Relaxed structures: Hg4SSeTe2

In Hg4SSeTe2, every Hg atom was replaced by Zn or Pb. Each began in the structure of Hg4SSeTe2, and the atoms and the lattice relaxed within its symmetry.

Hg4SSeTe2 (P3m1), relaxed in TM (VASP):
{"group": "P3m1", "cell": {"a": 4.442, "c": 14.546}, "sites": [["Hg", "1b", "1/3", "2/3", 0.522], ["Hg", "1b", "1/3", "2/3", 0.9835], ["Hg", "1c", "2/3", "1/3", 0.2541], ["Hg", "1c", "2/3", "1/3", 0.7414], ["S", "1b", "1/3", "2/3", 0.6981], ["Se", "1c", "2/3", "1/3", 0.9264], ["Te", "1b", "1/3", "2/3", 0.1781], ["Te", "1c", "2/3", "1/3", 0.4465]]}

Hg4SSeTe2 (P3m1), relaxed in r2SCAN+SOC (our DFT code):
{"group": "P3m1", "cell": {"a": 4.445, "c": 14.595}, "sites": [["Hg", "1b", "1/3", "2/3", 0.5218], ["Hg", "1b", "1/3", "2/3", 0.9838], ["Hg", "1c", "2/3", "1/3", 0.2541], ["Hg", "1c", "2/3", "1/3", 0.7425], ["S", "1b", "1/3", "2/3", 0.6966], ["Se", "1c", "2/3", "1/3", 0.9265], ["Te", "1b", "1/3", "2/3", 0.1784], ["Te", "1c", "2/3", "1/3", 0.4463]]}

Hg4SSeTe2 (P3m1), relaxed in HSE06 (our DFT code):
{"group": "P3m1", "cell": {"a": 4.461, "c": 14.607}, "sites": [["Hg", "1b", "1/3", "2/3", 0.5206], ["Hg", "1b", "1/3", "2/3", 0.9846], ["Hg", "1c", "2/3", "1/3", 0.2536], ["Hg", "1c", "2/3", "1/3", 0.7433], ["S", "1b", "1/3", "2/3", 0.6959], ["Se", "1c", "2/3", "1/3", 0.9269], ["Te", "1b", "1/3", "2/3", 0.1789], ["Te", "1c", "2/3", "1/3", 0.4462]]}

Hg4SSeTe2 (P3m1), relaxed in HSE03 (our DFT code):
{"group": "P3m1", "cell": {"a": 4.466, "c": 14.637}, "sites": [["Hg", "1b", "1/3", "2/3", 0.5209], ["Hg", "1b", "1/3", "2/3", 0.9844], ["Hg", "1c", "2/3", "1/3", 0.2536], ["Hg", "1c", "2/3", "1/3", 0.7432], ["S", "1b", "1/3", "2/3", 0.6959], ["Se", "1c", "2/3", "1/3", 0.9269], ["Te", "1b", "1/3", "2/3", 0.1789], ["Te", "1c", "2/3", "1/3", 0.4462]]}

Zn4SSeTe2 (P3m1), relaxed in r2SCAN+SOC (our DFT code):
{"group": "P3m1", "cell": {"a": 4.118, "c": 13.51}, "sites": [["S", "1b", "1/3", "2/3", 0.696], ["Se", "1c", "2/3", "1/3", 0.9257], ["Te", "1b", "1/3", "2/3", 0.1784], ["Te", "1c", "2/3", "1/3", 0.4475], ["Zn", "1b", "1/3", "2/3", 0.5235], ["Zn", "1b", "1/3", "2/3", 0.9824], ["Zn", "1c", "2/3", "1/3", 0.2532], ["Zn", "1c", "2/3", "1/3", 0.7433]]}

Zn4SSeTe2 (P3m1), relaxed in HSE06 (our DFT code):
{"group": "P3m1", "cell": {"a": 4.141, "c": 13.577}, "sites": [["S", "1b", "1/3", "2/3", 0.6961], ["Se", "1c", "2/3", "1/3", 0.9259], ["Te", "1b", "1/3", "2/3", 0.1784], ["Te", "1c", "2/3", "1/3", 0.4475], ["Zn", "1b", "1/3", "2/3", 0.5233], ["Zn", "1b", "1/3", "2/3", 0.9824], ["Zn", "1c", "2/3", "1/3", 0.253], ["Zn", "1c", "2/3", "1/3", 0.7434]]}

Pb4SSeTe2 (P3m1), unstable to distortion according to a learned potential, relaxed in r2SCAN (our DFT code):
{"group": "P3m1", "cell": {"a": 5.325, "c": 12.714}, "sites": [["Pb", "1b", "1/3", "2/3", 0.4948], ["Pb", "1b", "1/3", "2/3", 0.9612], ["Pb", "1c", "2/3", "1/3", 0.214], ["Pb", "1c", "2/3", "1/3", 0.7283], ["S", "1b", "1/3", "2/3", 0.7181], ["Se", "1c", "2/3", "1/3", 0.9589], ["Te", "1b", "1/3", "2/3", 0.2103], ["Te", "1c", "2/3", "1/3", 0.4645]]}

Pb4SSeTe2 (P3m1), unstable to distortion according to a learned potential, relaxed in PBEsol (our DFT code):
{"group": "P3m1", "cell": {"a": 5.269, "c": 12.477}, "sites": [["Pb", "1b", "1/3", "2/3", 0.4883], ["Pb", "1b", "1/3", "2/3", 0.9585], ["Pb", "1c", "2/3", "1/3", 0.2083], ["Pb", "1c", "2/3", "1/3", 0.7247], ["S", "1b", "1/3", "2/3", 0.7212], ["Se", "1c", "2/3", "1/3", 0.9636], ["Te", "1b", "1/3", "2/3", 0.2178], ["Te", "1c", "2/3", "1/3", 0.4677]]}

Pb4SSeTe2 (P3m1), unstable to distortion according to a learned potential, relaxed in LDA (GPAW):
{"group": "P3m1", "cell": {"a": 5.199, "c": 12.334}, "sites": [["Pb", "1b", "1/3", "2/3", 0.4871], ["Pb", "1b", "1/3", "2/3", 0.9584], ["Pb", "1c", "2/3", "1/3", 0.2085], ["Pb", "1c", "2/3", "1/3", 0.7245], ["S", "1b", "1/3", "2/3", 0.7212], ["Se", "1c", "2/3", "1/3", 0.9641], ["Te", "1b", "1/3", "2/3", 0.2183], ["Te", "1c", "2/3", "1/3", 0.4678]]}

Pb4SSeTe2 (P3m1), unstable to distortion according to a learned potential, relaxed in TM (VASP):
{"group": "P3m1", "cell": {"a": 5.292, "c": 12.536}, "sites": [["Pb", "1b", "1/3", "2/3", 0.489], ["Pb", "1b", "1/3", "2/3", 0.9594], ["Pb", "1c", "2/3", "1/3", 0.2075], ["Pb", "1c", "2/3", "1/3", 0.724], ["S", "1b", "1/3", "2/3", 0.7213], ["Se", "1c", "2/3", "1/3", 0.9635], ["Te", "1b", "1/3", "2/3", 0.2181], ["Te", "1c", "2/3", "1/3", 0.4672]]}

Pb4SSeTe2 (P3m1), unstable to distortion according to a learned potential, relaxed in r2SCAN+SOC (our DFT code):
{"group": "P3m1", "cell": {"a": 5.308, "c": 12.911}, "sites": [["Pb", "1b", "1/3", "2/3", 0.5023], ["Pb", "1b", "1/3", "2/3", 0.9621], ["Pb", "1c", "2/3", "1/3", 0.2208], ["Pb", "1c", "2/3", "1/3", 0.7324], ["S", "1b", "1/3", "2/3", 0.7168], ["Se", "1c", "2/3", "1/3", 0.9529], ["Te", "1b", "1/3", "2/3", 0.202], ["Te", "1c", "2/3", "1/3", 0.4607]]}

Pb4SSeTe2 (P3m1), unstable to distortion according to a learned potential, relaxed in HSE06 (our DFT code):
{"group": "P3m1", "cell": {"a": 5.329, "c": 12.688}, "sites": [["Pb", "1b", "1/3", "2/3", 0.4949], ["Pb", "1b", "1/3", "2/3", 0.9614], ["Pb", "1c", "2/3", "1/3", 0.2144], ["Pb", "1c", "2/3", "1/3", 0.7283], ["S", "1b", "1/3", "2/3", 0.7176], ["Se", "1c", "2/3", "1/3", 0.9588], ["Te", "1b", "1/3", "2/3", 0.2101], ["Te", "1c", "2/3", "1/3", 0.4646]]}

Pb4SSeTe2 (P3m1), unstable to distortion according to a learned potential, relaxed in HSE03 (our DFT code):
{"group": "P3m1", "cell": {"a": 5.331, "c": 12.7}, "sites": [["Pb", "1b", "1/3", "2/3", 0.4949], ["Pb", "1b", "1/3", "2/3", 0.9613], ["Pb", "1c", "2/3", "1/3", 0.2142], ["Pb", "1c", "2/3", "1/3", 0.7282], ["S", "1b", "1/3", "2/3", 0.7177], ["Se", "1c", "2/3", "1/3", 0.9588], ["Te", "1b", "1/3", "2/3", 0.21], ["Te", "1c", "2/3", "1/3", 0.4647]]}

Pb4SSeTe2 (P3m1), held on the lattice of Hg4SSeTe2, relaxed in PBEsol (our DFT code):
{"group": "P3m1", "cell": {"a": 4.422, "c": 14.498}, "sites": [["Pb", "1b", "1/3", "2/3", 0.5573], ["Pb", "1b", "1/3", "2/3", 0.9588], ["Pb", "1c", "2/3", "1/3", 0.2536], ["Pb", "1c", "2/3", "1/3", 0.7091], ["S", "1b", "1/3", "2/3", 0.7564], ["Se", "1c", "2/3", "1/3", 0.9021], ["Te", "1b", "1/3", "2/3", 0.1587], ["Te", "1c", "2/3", "1/3", 0.454]]}

Pb4SSeTe2 (P3m1), held on the lattice of Hg4SSeTe2, relaxed in r2SCAN+SOC (our DFT code):
{"group": "P3m1", "cell": {"a": 4.446, "c": 14.593}, "sites": [["Pb", "1b", "1/3", "2/3", 0.5556], ["Pb", "1b", "1/3", "2/3", 0.9582], ["Pb", "1c", "2/3", "1/3", 0.2526], ["Pb", "1c", "2/3", "1/3", 0.7117], ["S", "1b", "1/3", "2/3", 0.7565], ["Se", "1c", "2/3", "1/3", 0.9041], ["Te", "1b", "1/3", "2/3", 0.158], ["Te", "1c", "2/3", "1/3", 0.4532]]}

Pb4SSeTe2 (P3m1), held on the lattice of Hg4SSeTe2, relaxed in HSE06 (our DFT code):
{"group": "P3m1", "cell": {"a": 4.46, "c": 14.614}, "sites": [["Pb", "1b", "1/3", "2/3", 0.5558], ["Pb", "1b", "1/3", "2/3", 0.9577], ["Pb", "1c", "2/3", "1/3", 0.2526], ["Pb", "1c", "2/3", "1/3", 0.714], ["S", "1b", "1/3", "2/3", 0.7537], ["Se", "1c", "2/3", "1/3", 0.9022], ["Te", "1b", "1/3", "2/3", 0.1592], ["Te", "1c", "2/3", "1/3", 0.4548]]}
